Relaxed structures: KLi2PS4

Films of KLi2PS4 with (100) faces were cut to different thicknesses. Each has the bulk's composition, and bare surfaces. The in-plane lattice was held at the bulk's, and all atoms relaxed.

The (100) surface of KLi2PS4 (I-42m), 6.5 Å film, relaxed in PBE (VASP):
16
Lattice="6.5091 0 0 0 8.2708 0 0 0 18.6551" pbc="T T F"
S 4.325 2.837 6.46
S 2.184 5.434 6.46
K 3.255 0 7.16
P 3.255 4.135 7.59
Li 5.93 2.742 8.246
Li 0.58 5.529 8.246
S 1.859 3.174 8.855
S 4.651 5.096 8.855
S 5.113 0.961 9.8
S 1.396 7.31 9.8
Li 2.675 1.393 10.409
Li 3.834 6.877 10.409
P 0 0 11.065
K 0 4.135 11.495
S 1.07 1.299 12.195
S 5.439 6.972 12.195

The (100) surface of KLi2PS4 (I-42m), 9.8 Å film, relaxed in PBE (VASP):
24
Lattice="6.5091 0 0 0 8.2708 0 0 0 21.9151" pbc="T T F"
S 4.467 2.962 6.47
S 2.042 5.309 6.47
K 3.255 0 7.469
P 3.255 4.135 7.611
Li 6.29 2.535 7.984
Li 0.219 5.736 7.984
S 2.051 2.941 8.854
S 4.458 5.33 8.854
S 5.284 1.162 9.763
S 1.225 7.109 9.763
P 0 0 10.958
Li 3.255 2.056 10.958
K 0 4.135 10.958
Li 3.255 6.215 10.958
S 1.225 1.162 12.152
S 5.284 7.109 12.152
S 4.458 2.941 13.061
S 2.051 5.33 13.061
Li 0.219 2.535 13.931
Li 6.29 5.736 13.931
P 3.255 4.135 14.304
K 3.255 0 14.446
S 2.042 2.962 15.445
S 4.467 5.309 15.445

The (100) surface of KLi2PS4 (I-42m), 13.0 Å film, relaxed in PBE (VASP):
32
Lattice="6.5091 0 0 0 8.2708 0 0 0 25.1752" pbc="T T F"
S 4.4 2.897 6.456
S 2.11 5.374 6.456
K 3.255 0 7.418
P 3.255 4.135 7.59
Li 6.156 2.614 8.068
Li 0.353 5.657 8.068
S 1.97 3.037 8.848
S 4.539 5.234 8.848
S 5.218 1.098 9.765
S 1.291 7.173 9.765
Li 3.152 2.073 10.878
Li 3.358 6.198 10.878
P 0 0 10.953
K 0 4.135 11.137
S 1.118 1.251 12.149
S 5.391 7.02 12.149
S 4.373 2.884 13.026
S 2.136 5.387 13.026
K 3.255 0 14.038
P 3.255 4.135 14.223
Li 6.406 2.062 14.297
Li 0.103 6.208 14.297
S 1.964 3.038 15.41
S 4.545 5.233 15.41
S 5.224 1.099 16.327
S 1.285 7.172 16.327
Li 2.902 1.521 17.108
Li 3.608 6.749 17.108
P 0 0 17.585
K 0 4.135 17.757
S 1.145 1.239 18.719
S 5.364 7.032 18.719

The (100) surface of KLi2PS4 (I-42m), 16.3 Å film, relaxed in PBE (VASP):
40
Lattice="6.5091 0 0 0 8.2708 0 0 0 28.4352" pbc="T T F"
S 4.429 2.924 6.459
S 2.081 5.347 6.459
K 3.255 0 7.436
P 3.255 4.135 7.596
Li 6.217 2.581 8.026
Li 0.292 5.69 8.026
S 2.004 2.995 8.848
S 4.505 5.276 8.848
S 5.248 1.128 9.759
S 1.261 7.142 9.759
P 0 0 10.948
Li 3.197 2.068 10.903
Li 3.312 6.203 10.903
K 0 4.135 11.074
S 1.166 1.212 12.144
S 5.343 7.059 12.144
S 4.432 2.933 13.025
S 2.077 5.338 13.025
K 3.255 0 14.218
Li 0 2.06 14.218
P 3.255 4.135 14.218
Li 0 6.211 14.218
S 2.077 2.933 15.41
S 4.432 5.338 15.41
S 5.343 1.212 16.291
S 1.166 7.059 16.291
K 0 4.135 17.362
P 0 0 17.487
Li 3.312 2.068 17.532
Li 3.197 6.203 17.532
S 1.261 1.128 18.677
S 5.248 7.142 18.677
S 4.505 2.995 19.587
S 2.004 5.276 19.587
Li 0.292 2.581 20.409
Li 6.217 5.69 20.409
P 3.255 4.135 20.839
K 3.255 0 21
S 2.081 2.924 21.976
S 4.429 5.347 21.976
